Relaxed structures: LiNiSO4F

One point defect at a time was put into LiNiSO4F: O vacancy (site 2 of 4); S vacancy; O interstitial. The perfect cell has 32 atoms. Its lattice was held, and the atoms relaxed.

LiNiSO4F (P-1), spin-polarized, relaxed in HSE06:
{"group": "P-1", "cell": {"a": 5.127, "b": 5.386, "c": 7.217, "alpha": 107.16, "beta": 107.9, "gamma": 97.99}, "sites": [["F", "2i", 0.1169, 0.9139, 0.2565], ["Li", "2i", 0.2732, 0.6416, 0.2942], ["Ni", "1a", 0, 0, 0], ["Ni", "1b", 0, 0, 0.5], ["O", "2i", 0.0985, 0.6541, 0.8371], ["O", "2i", 0.2777, 0.7772, 0.5953], ["O", "2i", 0.319, 0.3596, 0.6448], ["O", "2i", 0.3969, 0.2356, 0.0844], ["S", "2i", 0.3243, 0.6431, 0.7499]]}

LiNiSO4F (P-1), spin-polarized, relaxed in r2SCAN+rVV10:
{"group": "P-1", "cell": {"a": 5.092, "b": 5.338, "c": 7.07, "alpha": 106.67, "beta": 107.82, "gamma": 99.06}, "sites": [["F", "2i", 0.1278, 0.9217, 0.2603], ["Li", "2i", 0.2819, 0.6484, 0.2965], ["Ni", "1a", 0, 0, 0], ["Ni", "1b", 0, 0, 0.5], ["O", "2i", 0.0885, 0.6485, 0.8387], ["O", "2i", 0.287, 0.7914, 0.6031], ["O", "2i", 0.3166, 0.3615, 0.6426], ["O", "2i", 0.3968, 0.234, 0.0681], ["S", "2i", 0.3239, 0.6464, 0.7559]]}

A neutral O vacancy (site 2 of 4) in LiNiSO4F (P-1), 32-atom cell, spin-polarized, relaxed in HSE06:
31
Lattice="-4.3572 -5.3508 0.0319 2.9311 -2.4223 6.4161 -2.9662 2.8883 6.404" pbc="T T T"
F 0.141 -1.093 1.707
O -2.141 -2.72 2.265
Ni -1.077 -1.22 3.26
O 0.189 -2.676 3.999
O -4.461 -5.007 4.208
Li -2.569 -5.214 4.62
Li -3.196 0.187 4.558
F -2.365 -1.426 4.782
S 0.274 -3.783 4.935
S -4.862 -3.706 4.896
O -1.05 -4.013 5.595
O -1.828 1.317 5.603
O -3.824 -3.61 5.989
O 1.28 -3.56 5.972
Ni -2.967 2.84 6.435
Ni -2.246 -2.469 6.467
O -5.706 -1.355 7.002
O -0.597 -1.312 7.039
O -2.578 -6.336 7.43
O -3.357 -0.99 7.434
Li -1.023 -4.96 7.523
Li -1.782 0.399 7.513
S -4.697 -1.102 8.042
S 0.454 -1.098 8.046
F -2.039 -3.55 8.163
O 0.104 0.171 8.718
O 0.47 -2.189 9.034
O -4.686 -2.18 9.054
Ni -3.327 -3.587 9.628
O -2.274 -2.139 10.634
F -4.478 -3.844 11.202

A neutral O vacancy (site 2 of 4) in LiNiSO4F (P-1), 32-atom cell, spin-polarized, relaxed in PBEsol:
31
Lattice="-4.3119 -5.2714 0.0425 2.9346 -2.4271 6.3602 -2.9707 2.861 6.336" pbc="T T T"
F 0.148 -1.063 1.709
O -2.11 -2.692 2.274
Ni -1.077 -1.203 3.237
O 0.225 -2.594 3.97
O -4.435 -4.899 4.129
Li -3.207 0.171 4.498
Li -2.544 -5.18 4.557
F -2.358 -1.438 4.735
S 0.277 -3.728 4.903
S -4.844 -3.602 4.861
O -1.077 -3.974 5.534
O -1.878 1.306 5.539
O -3.816 -3.554 5.991
O 1.263 -3.53 5.989
Ni -2.221 -2.45 6.421
Ni -2.975 2.813 6.374
O -5.656 -1.332 6.886
O -0.568 -1.315 6.911
O -2.488 -6.263 7.374
O -3.288 -0.973 7.37
Li -0.956 -4.901 7.463
Li -1.737 0.411 7.466
S -4.652 -1.105 7.961
S 0.474 -1.127 7.956
F -1.998 -3.506 8.104
O 0.097 0.144 8.653
O 0.467 -2.251 8.932
O -4.659 -2.212 8.965
Ni -3.277 -3.573 9.562
O -2.256 -2.119 10.524
F -4.445 -3.828 11.108

A neutral O vacancy (site 2 of 4) in LiNiSO4F (P-1), 32-atom cell, spin-polarized, relaxed in r2SCAN:
31
Lattice="-4.3142 -5.2887 0.0242 2.94 -2.4162 6.3442 -2.9742 2.894 6.3367" pbc="T T T"
F 0.165 -1.073 1.704
O -2.113 -2.712 2.27
Ni -1.069 -1.197 3.227
O 0.232 -2.602 3.976
O -4.427 -4.881 4.104
Li -2.54 -5.169 4.528
Li -3.205 0.196 4.486
F -2.364 -1.412 4.723
S -4.842 -3.599 4.837
S 0.286 -3.737 4.893
O -1.064 -3.982 5.512
O -1.872 1.33 5.517
O -3.832 -3.543 5.971
O 1.26 -3.539 5.978
Ni -2.222 -2.436 6.403
Ni -2.98 2.846 6.374
O -5.655 -1.3 6.877
O -0.562 -1.289 6.897
O -2.501 -6.254 7.347
Li -0.956 -4.904 7.447
O -3.303 -0.94 7.362
Li -1.742 0.432 7.447
S -4.659 -1.075 7.947
S 0.469 -1.101 7.94
F -1.991 -3.503 8.085
O 0.094 0.156 8.642
O -4.66 -2.184 8.935
O 0.464 -2.223 8.903
Ni -3.277 -3.56 9.54
O -2.25 -2.077 10.505
F -4.46 -3.793 11.076

A neutral O vacancy (site 2 of 4) in LiNiSO4F (P-1), 32-atom cell, spin-polarized, relaxed in r2SCAN+rVV10:
31
Lattice="-4.2787 -5.249 0.0191 2.93 -2.4038 6.2859 -2.9748 2.8985 6.2907" pbc="T T T"
Ni -0.01 -0.048 0.043
F 0.187 -1.064 1.701
O -2.096 -2.705 2.269
Ni -1.063 -1.182 3.203
O -4.397 -4.796 4.036
O 0.253 -2.558 3.958
Li -3.204 0.205 4.434
Li -2.525 -5.135 4.464
F -2.372 -1.399 4.677
S -4.822 -3.533 4.793
S 0.287 -3.707 4.86
O -1.074 -3.959 5.45
O -1.895 1.34 5.454
O -3.836 -3.498 5.949
O 1.236 -3.522 5.97
Ni -2.21 -2.41 6.353
O -5.617 -1.259 6.796
O -0.549 -1.264 6.801
O -2.46 -6.193 7.282
O -3.27 -0.903 7.31
Li -0.92 -4.862 7.389
Li -1.718 0.458 7.389
S 0.467 -1.091 7.861
S -4.631 -1.05 7.88
F -1.959 -3.472 8.028
O 0.08 0.152 8.581
O -4.637 -2.175 8.849
O 0.452 -2.228 8.805
Ni -3.246 -3.536 9.473
O -2.237 -2.032 10.415
F -4.455 -3.749 10.981

A neutral S vacancy in LiNiSO4F (P-1), 32-atom cell, spin-polarized, relaxed in HSE06:
31
Lattice="-4.3572 -5.3508 0.0319 2.9311 -2.4223 6.4161 -2.9662 2.8883 6.404" pbc="T T T"
F 0.162 -1.006 1.723
O -2.128 -2.659 2.144
Ni -1.069 -1.199 3.19
O 0.136 -2.638 3.968
O -4.188 -5.109 4.303
Li -3.197 0.217 4.377
F -2.39 -1.424 4.657
O -4.424 -3.906 4.777
S 0.219 -3.716 4.939
Li -2.572 -5.39 5.356
O -1.118 -3.97 5.569
O -2.266 1.255 5.663
O -3.767 -3.743 5.928
O 1.133 -3.414 6.029
Ni -2.266 -2.409 6.366
Ni -2.961 2.831 6.377
O -5.735 -1.29 6.894
O -0.618 -1.216 7.021
O -2.588 -6.214 7.293
O -3.375 -0.937 7.287
Li -1.84 0.462 7.386
Li -0.925 -4.801 7.552
S -4.707 -1.055 7.918
S 0.473 -0.999 7.982
F -2.067 -3.436 8.113
O -4.205 -5.103 8.723
O -4.694 -2.125 8.914
O 0.566 -2.106 8.949
Ni -3.387 -3.443 9.576
O -2.288 -2.07 10.662
F -4.465 -3.831 11.154

A neutral S vacancy in LiNiSO4F (P-1), 32-atom cell, spin-polarized, relaxed in PBEsol:
31
Lattice="-4.3119 -5.2714 0.0425 2.9346 -2.4271 6.3602 -2.9707 2.861 6.336" pbc="T T T"
F 0.152 -0.961 1.704
O -2.073 -2.59 2.154
Ni -1.022 -1.108 3.217
O 0.179 -2.59 3.882
O -4.211 -5.14 4.306
Li -3.169 0.257 4.383
F -2.387 -1.416 4.618
O -4.495 -3.886 4.809
S 0.237 -3.668 4.876
Li -2.545 -5.362 5.275
O -1.123 -3.931 5.494
O -2.188 1.303 5.607
O -3.748 -3.706 5.928
O 1.142 -3.37 6.002
Ni -2.275 -2.425 6.286
Ni -2.928 2.765 6.282
O -5.729 -1.244 6.826
O -0.613 -1.244 6.909
O -2.514 -6.151 7.223
O -3.331 -0.94 7.213
Li -1.796 0.468 7.312
Li -0.883 -4.756 7.489
S -4.673 -1.033 7.86
S 0.479 -1.017 7.89
F -2.036 -3.394 8.029
O -4.19 -5.018 8.627
O -4.685 -2.123 8.866
O 0.568 -2.123 8.884
Ni -3.342 -3.41 9.475
O -2.26 -2.07 10.545
F -4.405 -3.832 11.046

A neutral S vacancy in LiNiSO4F (P-1), 32-atom cell, spin-polarized, relaxed in r2SCAN:
31
Lattice="-4.3142 -5.2887 0.0242 2.94 -2.4162 6.3442 -2.9742 2.894 6.3367" pbc="T T T"
F 0.179 -0.976 1.706
O -2.095 -2.628 2.15
Ni -1.044 -1.143 3.178
O 0.184 -2.585 3.913
O -4.174 -5.078 4.254
Li -3.195 0.241 4.339
F -2.394 -1.406 4.605
O -4.425 -3.84 4.733
S 0.241 -3.674 4.881
Li -2.544 -5.334 5.267
O -1.116 -3.935 5.483
O -2.256 1.295 5.588
O -3.756 -3.677 5.901
O 1.132 -3.385 6.006
Ni -2.249 -2.384 6.295
Ni -2.951 2.816 6.292
O -5.701 -1.229 6.79
O -0.596 -1.206 6.884
O -2.519 -6.141 7.203
O -3.331 -0.895 7.22
Li -1.799 0.501 7.311
Li -0.881 -4.762 7.465
S -4.677 -1.014 7.837
S 0.479 -0.997 7.875
F -2.022 -3.39 8.027
O -4.184 -5.037 8.613
O -4.682 -2.108 8.82
O 0.558 -2.114 8.841
Ni -3.346 -3.4 9.468
O -2.26 -2.025 10.535
F -4.447 -3.78 11.02

A neutral S vacancy in LiNiSO4F (P-1), 32-atom cell, spin-polarized, relaxed in r2SCAN+rVV10:
31
Lattice="-4.2787 -5.249 0.0191 2.93 -2.4038 6.2859 -2.9748 2.8985 6.2907" pbc="T T T"
F 0.193 -0.967 1.699
O -2.082 -2.62 2.149
Ni -1.042 -1.124 3.154
O 0.206 -2.54 3.893
O -4.15 -4.992 4.191
Li -3.197 0.25 4.299
F -2.406 -1.392 4.561
O -4.41 -3.765 4.695
S 0.247 -3.647 4.842
Li -2.538 -5.294 5.204
O -1.117 -3.909 5.425
O -2.251 1.3 5.537
O -3.751 -3.626 5.872
O 1.128 -3.38 5.984
Ni -2.237 -2.356 6.247
Ni -2.948 2.816 6.246
O -5.658 -1.192 6.708
O -0.581 -1.19 6.781
O -2.478 -6.083 7.141
O -3.295 -0.861 7.182
Li -1.77 0.527 7.263
Li -0.859 -4.728 7.401
S -4.651 -0.989 7.775
S 0.475 -0.987 7.795
F -1.988 -3.36 7.971
O -4.172 -4.995 8.533
O -4.669 -2.099 8.742
O 0.54 -2.112 8.752
Ni -3.323 -3.372 9.392
O -2.251 -1.984 10.437
F -4.446 -3.737 10.921

A neutral O interstitial in LiNiSO4F (P-1), 32-atom cell, spin-polarized, relaxed in HSE06:
33
Lattice="-4.3572 -5.3508 0.0319 2.9311 -2.4223 6.4161 -2.9662 2.8883 6.404" pbc="T T T"
F 0.218 -1.122 1.679
O -2.094 -2.764 2.18
Ni -1.084 -1.19 3.163
O -4.831 -2.623 3.863
O 0.278 -2.602 3.901
O -4.424 -5.011 4.081
F -2.35 -1.333 4.701
S -4.81 -3.771 4.781
S 0.338 -3.686 4.903
Li -2.516 -5.195 4.968
Li -3.328 0.125 5.238
O -1.785 1.411 5.359
O -1.004 -3.852 5.5
O -3.775 -3.591 5.805
O 1.34 -3.413 5.932
Ni -2.233 -2.427 6.389
Ni -7.067 -2.456 6.478
O -5.338 -1.528 6.833
O -2.974 -5.944 7.009
O -0.831 -1.134 6.982
O -3.195 -0.925 7.494
O -1.729 -6.274 7.587
S 0.241 -1.029 7.944
S -4.57 -1.147 8.002
F -2.124 -3.43 8.106
Li -1.012 -4.805 8.487
Li -1.949 0.246 8.469
O 0.567 -2.243 8.635
O -0.027 0.087 8.851
O -4.592 -2.174 9.051
Ni -3.267 -3.58 9.702
O -2.195 -2.056 10.65
F -4.424 -3.78 11.241

A neutral O interstitial in LiNiSO4F (P-1), 32-atom cell, spin-polarized, relaxed in PBEsol:
33
Lattice="-4.3119 -5.2714 0.0425 2.9346 -2.4271 6.3602 -2.9707 2.861 6.336" pbc="T T T"
F 0.224 -1.092 1.661
O -2.056 -2.73 2.193
Ni -1.07 -1.184 3.14
O -4.792 -2.532 3.839
O 0.304 -2.527 3.883
O -4.376 -4.949 4.032
F -2.347 -1.338 4.646
S -4.789 -3.707 4.752
Li -2.5 -5.153 4.898
S 0.343 -3.648 4.87
Li -3.363 0.086 5.249
O -1.83 1.378 5.301
O -1.022 -3.827 5.451
O -3.756 -3.55 5.807
O 1.347 -3.404 5.927
Ni -2.211 -2.398 6.324
Ni -7.024 -2.4 6.418
O -5.301 -1.48 6.706
O -0.808 -1.118 6.87
O -2.892 -5.837 6.956
O -3.147 -0.908 7.412
O -1.646 -6.226 7.536
S -4.539 -1.144 7.916
S 0.257 -1.054 7.87
F -2.095 -3.373 8.031
Li -0.948 -4.716 8.425
Li -1.915 0.267 8.399
O 0.579 -2.304 8.53
O -0.02 0.049 8.817
O -4.583 -2.206 8.949
Ni -3.237 -3.558 9.608
O -2.186 -2.049 10.522
F -4.384 -3.758 11.143

A neutral O interstitial in LiNiSO4F (P-1), 32-atom cell, spin-polarized, relaxed in r2SCAN:
33
Lattice="-4.3142 -5.2887 0.0242 2.94 -2.4162 6.3442 -2.9742 2.894 6.3367" pbc="T T T"
F 0.244 -1.104 1.664
O -2.054 -2.741 2.178
Ni -1.071 -1.166 3.127
O -4.795 -2.535 3.837
O 0.309 -2.527 3.887
O -4.379 -4.935 4.021
F -2.36 -1.317 4.629
S -4.792 -3.705 4.741
Li -2.502 -5.158 4.887
S 0.35 -3.651 4.856
Li -3.366 0.114 5.23
O -1.83 1.401 5.294
O -1.01 -3.834 5.426
O -3.78 -3.542 5.801
O 1.341 -3.411 5.914
Ni -2.214 -2.392 6.304
Ni -7.029 -2.383 6.406
O -5.293 -1.436 6.688
O -0.789 -1.108 6.833
O -2.888 -5.849 6.919
O -3.148 -0.883 7.415
O -1.643 -6.216 7.533
S 0.26 -1.027 7.834
S -4.541 -1.109 7.895
F -2.083 -3.373 8.01
Li -0.943 -4.714 8.413
Li -1.92 0.283 8.404
O 0.571 -2.262 8.509
O -0.021 0.074 8.768
O -4.594 -2.175 8.91
Ni -3.241 -3.538 9.58
O -2.182 -2 10.495
F -4.401 -3.731 11.108

A neutral O interstitial in LiNiSO4F (P-1), 32-atom cell, spin-polarized, relaxed in r2SCAN+rVV10:
33
Lattice="-4.2787 -5.249 0.0191 2.93 -2.4038 6.2859 -2.9748 2.8985 6.2907" pbc="T T T"
F 0.264 -1.093 1.656
O -2.025 -2.725 2.173
Ni -1.063 -1.145 3.102
O -4.766 -2.486 3.821
O 0.323 -2.478 3.878
O -4.343 -4.881 3.987
F -2.374 -1.301 4.576
S -4.776 -3.662 4.715
Li -2.491 -5.133 4.823
S 0.35 -3.626 4.818
Li -3.387 0.11 5.205
O -1.858 1.396 5.247
O -1.018 -3.82 5.367
O -3.788 -3.505 5.798
O 1.331 -3.411 5.893
Ni -2.203 -2.369 6.243
Ni -6.99 -2.337 6.356
O -5.255 -1.362 6.591
O -0.763 -1.091 6.721
O -2.832 -5.786 6.853
O -3.114 -0.853 7.363
O -1.602 -6.168 7.489
S 0.263 -1.015 7.746
S -4.516 -1.075 7.819
F -2.051 -3.333 7.942
Li -0.909 -4.658 8.358
O 0.562 -2.254 8.419
Li -1.908 0.307 8.365
O -0.03 0.077 8.688
O -4.594 -2.166 8.806
Ni -3.226 -3.501 9.489
O -2.177 -1.952 10.384
F -4.394 -3.693 11.005
